Cs4Ta3BiO12 (Im-3m)

This crystal was modelled from K4Ta3BiO12 (Im-3m) by replacing K by Cs.

We optimised the atoms and lattice with plane-wave r2SCAN in VASP, keeping the symmetry. We then ran OFR2 (VASP) on the result. For comparison we relaxed it with PBEsol (VASP) and the machine-learned potential MACE-MPA-0.

Computing times, on virtual CPUs of a shared Intel Xeon server
Method | k-points | One run
r2SCAN (VASP) | 5×5×5 | not given
r2SCAN (GPAW) | 5×5×5 | 30 min on 8 CPUs
PBEsol (VASP) | 5×5×5 | not given
OFR2 (VASP) | 5×5×5 | not given
MACE-MPA-0 | n/a | under 1 s on 1 CPU
One run is the wall time to compute the 20-atom cell from scratch, at fixed geometry with those k-points, plus any analysis of its bands, orbitals and charges, which differs between methods.

A machine-learned potential finds that this structure, once disturbed, distorts and gains at least 29 meV per atom. OFR2 is an orbital-free form of r2SCAN, made for metals, which takes the density's Laplacian in place of the kinetic energy density. The density of states is a broadened average over interpolated bands, and can be 20% or more from the value at the Fermi level itself.

The crystal is cubic (Im-3m). Its primitive cell in extended XYZ format, in Å:
20
Lattice="-4.1629 4.1629 4.1629 4.1629 -4.1629 4.1629 4.1629 4.1629 -4.1629" pbc="T T T"
O 2.081 0 4.163
O 2.081 4.163 0
O 0 2.081 4.163
O 4.163 2.081 0
O 4.163 0 2.081
O 0 4.163 2.081
O 2.172 0 0
O 6.153 0 0
O 0 2.172 0
O 0 6.153 0
O 0 0 2.172
O 0 0 6.153
Cs 2.081 2.081 2.081
Cs -2.081 2.081 2.081
Cs 2.081 2.081 -2.081
Cs 2.081 -2.081 2.081
Ta 4.163 0 0
Ta 0 4.163 0
Ta 0 0 4.163
Bi 0 0 0

Property | Method and value
Formation energy (eV/atom) | r2SCAN gives −2.259, PBEsol gives −2.158, MACE-MPA-0 gives −2.190
Volume per atom (Å³) | r2SCAN gives 14.43, PBEsol gives 14.29, MACE-MPA-0 gives 15.27
Bulk modulus (GPa) | MACE-MPA-0 gives 93
Density of states within 0.4 eV of E_F (states/eV per atom) | r2SCAN gives 0.48, PBEsol gives 0.55, OFR2 gives 0.56

It has no band gap in r2SCAN, and the states at the Fermi level are mainly O p.

At 0 K, MACE-MPA-0 finds it unstable, with imaginary vibration at the zone centre (down to 261i cm⁻¹).